Relaxed structures: Cd4HgS5

Shear strain was applied to Cd4HgS5 between [100] and [001]. The strain is the decrease of the right angle between them, in hundredths of a radian. Indices refer to the conventional cell of the ordered crystal (I-4m2). On the cubic axes of the simpler crystal in which Cd and Hg aren't told apart, [001] is of the type <100> and [100] is of the type <110>. Only the atoms relaxed in the strained cells.

Cd4HgS5 (I-4m2), +1.5% shear strain between [100] and [001], relaxed in PBE (VASP):
{"group": "Cm", "cell": {"a": 29.92, "b": 4.208, "c": 4.208, "beta": 97.22}, "sites": [["Cd", "2a", 0.1007, 0, 0.0988], ["Cd", "2a", 0.2003, 0.5, 0.6978], ["Cd", "2a", 0.2998, 0, 0.2978], ["Cd", "2a", 0.3993, 0.5, 0.8976], ["Hg", "2a", 0, 0.5, 0.4967], ["S", "2a", 0.0511, 0, 0.5535], ["S", "2a", 0.1505, 0.5, 0.1525], ["S", "2a", 0.25, 0, 0.7524], ["S", "2a", 0.3495, 0.5, 0.3521], ["S", "2a", 0.4489, 0, 0.9509]]}

Cd4HgS5 (I-4m2), +3% shear strain between [100] and [001], relaxed in PBE (VASP):
{"group": "Cm", "cell": {"a": 29.86, "b": 4.208, "c": 4.208, "beta": 96.38}, "sites": [["Cd", "2a", 0.1007, 0, 0.0972], ["Cd", "2a", 0.2003, 0.5, 0.696], ["Cd", "2a", 0.2998, 0, 0.2955], ["Cd", "2a", 0.3993, 0.5, 0.8954], ["Hg", "2a", 0, 0.5, 0.4934], ["S", "2a", 0.0511, 0, 0.5561], ["S", "2a", 0.1505, 0.5, 0.155], ["S", "2a", 0.25, 0, 0.7545], ["S", "2a", 0.3495, 0.5, 0.3542], ["S", "2a", 0.4489, 0, 0.9528]]}

Cd4HgS5 (I-4m2), +4.5% shear strain between [100] and [001], relaxed in PBE (VASP):
{"group": "Cm", "cell": {"a": 29.801, "b": 4.208, "c": 4.209, "beta": 95.53}, "sites": [["Cd", "2a", 0.1007, 0, 0.0957], ["Cd", "2a", 0.2003, 0.5, 0.6944], ["Cd", "2a", 0.2998, 0, 0.2933], ["Cd", "2a", 0.3993, 0.5, 0.8928], ["Hg", "2a", 0, 0.5, 0.4903], ["S", "2a", 0.051, 0, 0.5586], ["S", "2a", 0.1505, 0.5, 0.1576], ["S", "2a", 0.25, 0, 0.7566], ["S", "2a", 0.3495, 0.5, 0.356], ["S", "2a", 0.4489, 0, 0.9546]]}
